Relaxed structures: V3Al2C2N3

Biaxial strain was applied to V3Al2C2N3 in the (10-10) plane. Positive strain is tensile. The atoms and the rest of the lattice relaxed, so that the only stress is the imposed one.

V3Al2C2N3 (R3m), -1% biaxial strain in the (10-10) plane, relaxed in r2SCAN (VASP):
{"group": "Cm", "cell": {"a": 5.04, "b": 2.865, "c": 11.98, "beta": 98.07}, "sites": [["Al", "2a", 0.0018, 0, 0.0019], ["Al", "2a", 0.3966, 0, 0.1973], ["C", "2a", 0.0978, 0, 0.2991], ["C", "2a", 0.4992, 0, 0.5018], ["N", "2a", 0.199, 0.5, 0.0958], ["N", "2a", 0.3044, 0, 0.9053], ["N", "2a", 0.4014, 0.5, 0.7028], ["V", "2a", 0.1028, 0.5, 0.798], ["V", "2a", 0.1979, 0, 0.5969], ["V", "2a", 0.2989, 0.5, 0.4011]]}

V3Al2C2N3 (R3m), -1% biaxial strain in the (10-10) plane, relaxed in PBEsol (VASP):
{"group": "Cm", "cell": {"a": 5.022, "b": 2.854, "c": 11.931, "beta": 98.04}, "sites": [["Al", "2a", 0.0013, 0, 0.0012], ["Al", "2a", 0.397, 0, 0.198], ["C", "2a", 0.0986, 0, 0.3004], ["C", "2a", 0.4997, 0, 0.5022], ["N", "2a", 0.1987, 0.5, 0.0957], ["N", "2a", 0.3033, 0, 0.9035], ["N", "2a", 0.4011, 0.5, 0.7019], ["V", "2a", 0.1018, 0.5, 0.7967], ["V", "2a", 0.1989, 0, 0.5981], ["V", "2a", 0.2996, 0.5, 0.4024]]}

V3Al2C2N3 (R3m), -2% biaxial strain in the (10-10) plane, relaxed in r2SCAN (VASP):
{"group": "Cm", "cell": {"a": 5.069, "b": 2.836, "c": 11.863, "beta": 98.19}, "sites": [["Al", "2a", 0.0029, 0, 0.0019], ["Al", "2a", 0.3941, 0, 0.1973], ["C", "2a", 0.096, 0, 0.299], ["C", "2a", 0.4981, 0, 0.5018], ["N", "2a", 0.1993, 0.5, 0.0958], ["N", "2a", 0.307, 0, 0.9052], ["N", "2a", 0.4021, 0.5, 0.7028], ["V", "2a", 0.1059, 0.5, 0.7979], ["V", "2a", 0.1972, 0, 0.5974], ["V", "2a", 0.2974, 0.5, 0.4009]]}

V3Al2C2N3 (R3m), -2% biaxial strain in the (10-10) plane, relaxed in PBEsol (VASP):
{"group": "Cm", "cell": {"a": 5.052, "b": 2.825, "c": 11.813, "beta": 98.11}, "sites": [["Al", "2a", 0.1054, 0.5, 0.802], ["Al", "2a", 0.4978, 0.5, 0.9989], ["C", "2a", 0.0013, 0.5, 0.4978], ["C", "2a", 0.4031, 0.5, 0.6998], ["N", "2a", 0.0982, 0, 0.2981], ["N", "2a", 0.1944, 0.5, 0.0964], ["N", "2a", 0.3011, 0, 0.9043], ["V", "2a", 0.2017, 0, 0.5979], ["V", "2a", 0.3017, 0.5, 0.4015], ["V", "2a", 0.3954, 0, 0.2032]]}

V3Al2C2N3 (R3m), -3% biaxial strain in the (10-10) plane, relaxed in r2SCAN (VASP):
{"group": "Cm", "cell": {"a": 5.099, "b": 2.807, "c": 11.744, "beta": 98.28}, "sites": [["Al", "2a", 0.0041, 0, 0.0018], ["Al", "2a", 0.3917, 0, 0.1974], ["C", "2a", 0.0943, 0, 0.2988], ["C", "2a", 0.497, 0, 0.5018], ["N", "2a", 0.1996, 0.5, 0.0957], ["N", "2a", 0.3096, 0, 0.9052], ["N", "2a", 0.4028, 0.5, 0.7028], ["V", "2a", 0.1087, 0.5, 0.7979], ["V", "2a", 0.1962, 0, 0.5978], ["V", "2a", 0.2961, 0.5, 0.4008]]}

V3Al2C2N3 (R3m), -3% biaxial strain in the (10-10) plane, relaxed in PBEsol (VASP):
{"group": "Cm", "cell": {"a": 5.085, "b": 2.797, "c": 11.694, "beta": 98.17}, "sites": [["Al", "2a", 0.0033, 0, 0.001], ["Al", "2a", 0.3923, 0, 0.198], ["C", "2a", 0.0953, 0, 0.3], ["C", "2a", 0.4976, 0, 0.5022], ["N", "2a", 0.199, 0.5, 0.0956], ["N", "2a", 0.3079, 0, 0.9036], ["N", "2a", 0.4027, 0.5, 0.7019], ["V", "2a", 0.1075, 0.5, 0.7967], ["V", "2a", 0.1974, 0, 0.599], ["V", "2a", 0.2968, 0.5, 0.4019]]}

V3Al2C2N3 (R3m), -3% biaxial strain in the (10-10) plane, other dimensions held, relaxed in r2SCAN (VASP):
{"group": "Cm", "cell": {"a": 5.012, "b": 2.807, "c": 11.741, "beta": 98.18}, "sites": [["Al", "2a", 0.0029, 0, 0.002], ["Al", "2a", 0.3947, 0, 0.197], ["C", "2a", 0.0963, 0, 0.2985], ["C", "2a", 0.4983, 0, 0.5015], ["N", "2a", 0.1991, 0.5, 0.096], ["N", "2a", 0.3066, 0, 0.9057], ["N", "2a", 0.4018, 0.5, 0.7027], ["V", "2a", 0.1051, 0.5, 0.7984], ["V", "2a", 0.1977, 0, 0.5977], ["V", "2a", 0.2976, 0.5, 0.4006]]}

V3Al2C2N3 (R3m), -3% biaxial strain in the (10-10) plane, other dimensions held, relaxed in PBEsol (VASP):
{"group": "Cm", "cell": {"a": 4.994, "b": 2.797, "c": 11.695, "beta": 98.18}, "sites": [["Al", "2a", 0.0022, 0, 0.0013], ["Al", "2a", 0.395, 0, 0.1976], ["C", "2a", 0.0969, 0, 0.2996], ["C", "2a", 0.4989, 0, 0.5018], ["N", "2a", 0.1988, 0.5, 0.0959], ["N", "2a", 0.3054, 0, 0.9042], ["N", "2a", 0.4016, 0.5, 0.7019], ["V", "2a", 0.1041, 0.5, 0.7973], ["V", "2a", 0.1988, 0, 0.5987], ["V", "2a", 0.2982, 0.5, 0.4017]]}
